Relaxed structures: CsRbSe

In CsRbSe, every Cs atom was replaced by K or Tl. Each began in the structure of CsRbSe, and the atoms and the lattice relaxed within its symmetry.

CsRbSe (F-43m), relaxed in HSE06 (VASP):
{"group": "F-43m", "cell": {"a": 8.276}, "sites": [["Cs", "4a", 0, 0, 0], ["Rb", "4b", 0, 0, 0.5], ["Se", "4c", 0.25, 0.25, 0.25]]}

CsRbSe (F-43m), relaxed in BEEF-vdW (VASP):
{"group": "F-43m", "cell": {"a": 8.423}, "sites": [["Cs", "4a", 0, 0, 0], ["Rb", "4b", 0, 0, 0.5], ["Se", "4c", 0.25, 0.25, 0.25]]}

CsRbSe (F-43m), relaxed in rSCAN (GPAW):
{"group": "F-43m", "cell": {"a": 8.271}, "sites": [["Cs", "4a", 0, 0, 0], ["Rb", "4b", 0, 0, 0.5], ["Se", "4c", 0.25, 0.25, 0.25]]}

KRbSe (F-43m), relaxed in PBEsol (Quantum ESPRESSO):
{"group": "F-43m", "cell": {"a": 7.779}, "sites": [["K", "4a", 0, 0, 0], ["Rb", "4b", 0, 0, 0.5], ["Se", "4c", 0.25, 0.25, 0.25]]}

KRbSe (F-43m), relaxed in BEEF-vdW (VASP):
{"group": "F-43m", "cell": {"a": 8.024}, "sites": [["K", "4a", 0, 0, 0], ["Rb", "4b", 0, 0, 0.5], ["Se", "4c", 0.25, 0.25, 0.25]]}

KRbSe (F-43m), relaxed in rSCAN (GPAW):
{"group": "F-43m", "cell": {"a": 7.877}, "sites": [["K", "4a", 0, 0, 0], ["Rb", "4b", 0, 0, 0.5], ["Se", "4c", 0.25, 0.25, 0.25]]}

TlRbSe (F-43m), unstable to distortion according to a learned potential, relaxed in PBEsol (Quantum ESPRESSO):
{"group": "F-43m", "cell": {"a": 7.676}, "sites": [["Rb", "4b", 0, 0, 0.5], ["Se", "4c", 0.25, 0.25, 0.25], ["Tl", "4a", 0, 0, 0]]}

TlRbSe (F-43m), unstable to distortion according to a learned potential, relaxed in r2SCAN (VASP):
{"group": "F-43m", "cell": {"a": 7.797}, "sites": [["Rb", "4b", 0, 0, 0.5], ["Se", "4c", 0.25, 0.25, 0.25], ["Tl", "4a", 0, 0, 0]]}

TlRbSe (F-43m), unstable to distortion according to a learned potential, relaxed in BEEF-vdW (VASP):
{"group": "F-43m", "cell": {"a": 7.981}, "sites": [["Rb", "4b", 0, 0, 0.5], ["Se", "4c", 0.25, 0.25, 0.25], ["Tl", "4a", 0, 0, 0]]}

TlRbSe (F-43m), unstable to distortion according to a learned potential, relaxed in LDA (ABINIT):
{"group": "F-43m", "cell": {"a": 7.543}, "sites": [["Rb", "4b", 0, 0, 0.5], ["Se", "4c", 0.25, 0.25, 0.25], ["Tl", "4a", 0, 0, 0]]}

TlRbSe (F-43m), unstable to distortion according to a learned potential, relaxed in rSCAN (GPAW):
{"group": "F-43m", "cell": {"a": 7.791}, "sites": [["Rb", "4b", 0, 0, 0.5], ["Se", "4c", 0.25, 0.25, 0.25], ["Tl", "4a", 0, 0, 0]]}

TlRbSe (F-43m), held on the lattice of CsRbSe, relaxed in HSE06 (VASP):
{"group": "F-43m", "cell": {"a": 8.277}, "sites": [["Rb", "4b", 0, 0, 0.5], ["Se", "4c", 0.25, 0.25, 0.25], ["Tl", "4a", 0, 0, 0]]}

TlRbSe (F-43m), held on the lattice of CsRbSe, relaxed in PBEsol (Quantum ESPRESSO):
{"group": "F-43m", "cell": {"a": 8.133}, "sites": [["Rb", "4b", 0, 0, 0.5], ["Se", "4c", 0.25, 0.25, 0.25], ["Tl", "4a", 0, 0, 0]]}

TlRbSe (F-43m), held on the lattice of CsRbSe, relaxed in r2SCAN (VASP):
{"group": "F-43m", "cell": {"a": 8.27}, "sites": [["Rb", "4b", 0, 0, 0.5], ["Se", "4c", 0.25, 0.25, 0.25], ["Tl", "4a", 0, 0, 0]]}

TlRbSe (F-43m), held on the lattice of CsRbSe, relaxed in BEEF-vdW (VASP):
{"group": "F-43m", "cell": {"a": 8.424}, "sites": [["Rb", "4b", 0, 0, 0.5], ["Se", "4c", 0.25, 0.25, 0.25], ["Tl", "4a", 0, 0, 0]]}

TlRbSe (F-43m), held on the lattice of CsRbSe, relaxed in rSCAN (GPAW):
{"group": "F-43m", "cell": {"a": 8.271}, "sites": [["Rb", "4b", 0, 0, 0.5], ["Se", "4c", 0.25, 0.25, 0.25], ["Tl", "4a", 0, 0, 0]]}
